Relaxed structures: HfCo6As4

In HfCo6As4, one As atom in 12 (9-fold site) was replaced by P or Bi. All runs used one cell of 33 atoms, in which the atoms and the lattice relaxed.

HfCo6As4 (P-6m2), relaxed in r2SCAN:
{"group": "P-6m2", "cell": {"a": 6.738, "c": 3.54}, "sites": [["As", "1e", "2/3", "1/3", 0], ["As", "3k", 0.1879, 0.3757, 0.5], ["Co", "3j", 0.0675, 0.5338, 0], ["Co", "3k", 0.394, 0.197, 0.5], ["Hf", "1a", 0, 0, 0]]}

P substituting for As (9-fold site) in HfCo6As4 (P-6m2), 1 in 12, relaxed in PBEsol:
{"group": "R32", "cell": {"a": 11.54, "c": 10.599}, "sites": [["As", "6c", 0, 0, 0.3327], ["As", "9e", 0, 0.5211, 0.5], ["As", "18f", 0.001, 0.5225, 0.8332], ["Co", "9d", 0, 0.8042, 0], ["Co", "9e", 0, 0.1357, 0.5], ["Co", "18f", 0.0001, 0.132, 0.8387], ["Co", "18f", 0.001, 0.7996, 0.6671], ["Hf", "9d", 0, 0.3333, 0], ["P", "3a", 0, 0, 0]]}

P substituting for As (9-fold site) in HfCo6As4 (P-6m2), 1 in 12, relaxed in r2SCAN:
{"group": "R32", "cell": {"a": 11.614, "c": 10.605}, "sites": [["As", "6c", 0, 0, 0.333], ["As", "9e", 0, 0.5205, 0.5], ["As", "18f", 0.0012, 0.522, 0.8334], ["Co", "9d", 0, 0.8049, 0], ["Co", "9e", 0, 0.1371, 0.5], ["Co", "18f", 0.0001, 0.1326, 0.8388], ["Co", "18f", 0.0011, 0.8001, 0.6671], ["Hf", "9d", 0, 0.3329, 0], ["P", "3a", 0, 0, 0]]}

Bi substituting for As (9-fold site) in HfCo6As4 (P-6m2), 1 in 12, spin-polarized, relaxed in PBEsol:
{"group": "R32", "cell": {"a": 11.756, "c": 10.629}, "sites": [["As", "6c", 0, 0, 0.3345], ["As", "9e", 0, 0.5238, 0.5], ["As", "18f", 0.0022, 0.5222, 0.1656], ["Bi", "3a", 0, 0, 0], ["Co", "9d", 0, 0.7879, 0], ["Co", "9e", 0, 0.1342, 0.5], ["Co", "18f", 0, 0.1435, 0.1805], ["Co", "18f", 0.0018, 0.8002, 0.3351], ["Hf", "9d", 0, 0.3297, 0]]}

Bi substituting for As (9-fold site) in HfCo6As4 (P-6m2), 1 in 12, spin-polarized, relaxed in r2SCAN (doubtful):
{"group": "R32", "cell": {"a": 11.844, "c": 10.878}, "sites": [["As", "6c", 0, 0, 0.3365], ["As", "9e", 0, 0.5214, 0.5], ["As", "18f", 0.0012, 0.5186, 0.1668], ["Bi", "3a", 0, 0, 0], ["Co", "9d", 0, 0.7847, 0], ["Co", "9e", 0, 0.1338, 0.5], ["Co", "18f", 0.001, 0.1406, 0.8189], ["Co", "18f", 0.0045, 0.801, 0.3364], ["Hf", "9d", 0, 0.3316, 0]]}
